Relaxed structures: La4SnTeSe2

In La4SnTeSe2, every Sn atom was replaced by Ti or Ge. Each began in the structure of La4SnTeSe2, and the atoms and the lattice relaxed within its symmetry.

La4SnTeSe2 (I4/mmm), relaxed in PBEsol (VASP):
{"group": "I4/mmm", "cell": {"a": 6.241, "c": 12.525}, "sites": [["La", "4c", 0, 0.5, 0], ["La", "4e", 0, 0, 0.2485], ["Se", "4d", 0, 0.5, 0.25], ["Sn", "2a", 0, 0, 0], ["Te", "2b", 0, 0, 0.5]]}

La4GeTeSe2 (I4/mmm), held on the lattice of La4SnTeSe2, relaxed in PBEsol (VASP):
{"group": "I4/mmm", "cell": {"a": 6.241, "c": 12.525}, "sites": [["Ge", "2a", 0, 0, 0], ["La", "4c", 0, 0.5, 0], ["La", "4e", 0, 0, 0.24], ["Se", "4d", 0, 0.5, 0.25], ["Te", "2b", 0, 0, 0.5]]}
